Relaxed structures: CdTe

In CdTe, every Cd atom was replaced by Mg, Zn or Hg. Each began in the structure of CdTe, and the atoms and the lattice relaxed within its symmetry.

HgTe (F-43m), held on the lattice of CdTe, relaxed in PBE (ABINIT):
{"group": "F-43m", "cell": {"a": 6.621}, "sites": [["Hg", "4a", 0, 0, 0], ["Te", "4c", 0.25, 0.25, 0.25]]}
